Relaxed structures: RuTi

The amount of Zn in RuTi was varied, by putting it in place of one Ti atom in cells of 32, 16 and 8 atoms. In each cell the atoms and the lattice relaxed.

Zn substituting for Ti in RuTi (Pm-3m), 6.25% Zn, relaxed in r2SCAN (VASP):
{"group": "Fm-3m", "cell": {"a": 12.26}, "sites": [["Ru", "32f", 0.1244, 0.1244, 0.3756], ["Ru", "32f", 0.1267, 0.1267, 0.1267], ["Ti", "4b", 0, 0, 0.5], ["Ti", "8c", 0.25, 0.25, 0.25], ["Ti", "24d", 0, 0.25, 0.25], ["Ti", "24e", 0, 0, 0.2452], ["Zn", "4a", 0, 0, 0]]}

Zn substituting for Ti in RuTi (Pm-3m), 6.25% Zn, relaxed in PBE (VASP):
{"group": "Fm-3m", "cell": {"a": 12.303}, "sites": [["Ru", "32f", 0.1244, 0.1244, 0.3756], ["Ru", "32f", 0.1267, 0.1267, 0.1267], ["Ti", "4b", 0, 0, 0.5], ["Ti", "8c", 0.25, 0.25, 0.25], ["Ti", "24d", 0, 0.25, 0.25], ["Ti", "24e", 0, 0, 0.2456], ["Zn", "4a", 0, 0, 0]]}

Zn substituting for Ti in RuTi (Pm-3m), 12.5% Zn, relaxed in r2SCAN (VASP):
{"group": "Pm-3m", "cell": {"a": 6.118}, "sites": [["Ru", "8g", 0.2514, 0.2514, 0.2514], ["Ti", "1b", 0.5, 0.5, 0.5], ["Ti", "3c", 0, 0.5, 0.5], ["Ti", "3d", 0, 0, 0.5], ["Zn", "1a", 0, 0, 0]]}

Zn substituting for Ti in RuTi (Pm-3m), 12.5% Zn, relaxed in PBE (VASP):
{"group": "Pm-3m", "cell": {"a": 6.142}, "sites": [["Ru", "8g", 0.2517, 0.2517, 0.2517], ["Ti", "1b", 0.5, 0.5, 0.5], ["Ti", "3c", 0, 0.5, 0.5], ["Ti", "3d", 0, 0, 0.5], ["Zn", "1a", 0, 0, 0]]}

Zn substituting for Ti in RuTi (Pm-3m), 25% Zn, relaxed in r2SCAN (VASP):
{"group": "Im-3m", "cell": {"a": 6.091}, "sites": [["Ru", "8c", 0.25, 0.25, 0.25], ["Ti", "6b", 0, 0, 0.5], ["Zn", "2a", 0, 0, 0]]}

Zn substituting for Ti in RuTi (Pm-3m), 25% Zn, relaxed in PBE (VASP):
{"group": "Im-3m", "cell": {"a": 6.12}, "sites": [["Ru", "8c", 0.25, 0.25, 0.25], ["Ti", "6b", 0, 0, 0.5], ["Zn", "2a", 0, 0, 0]]}

Zn substituting for Ti in RuTi (Pm-3m), 25% Zn, relaxed in LDA (Quantum ESPRESSO):
{"group": "Im-3m", "cell": {"a": 5.997}, "sites": [["Ru", "8c", 0.25, 0.25, 0.25], ["Ti", "6b", 0, 0, 0.5], ["Zn", "2a", 0, 0, 0]]}

Zn substituting for Ti in RuTi (Pm-3m), 25% Zn, relaxed in revTPSS (VASP):
{"group": "Im-3m", "cell": {"a": 6.065}, "sites": [["Ru", "8c", 0.25, 0.25, 0.25], ["Ti", "6b", 0, 0, 0.5], ["Zn", "2a", 0, 0, 0]]}
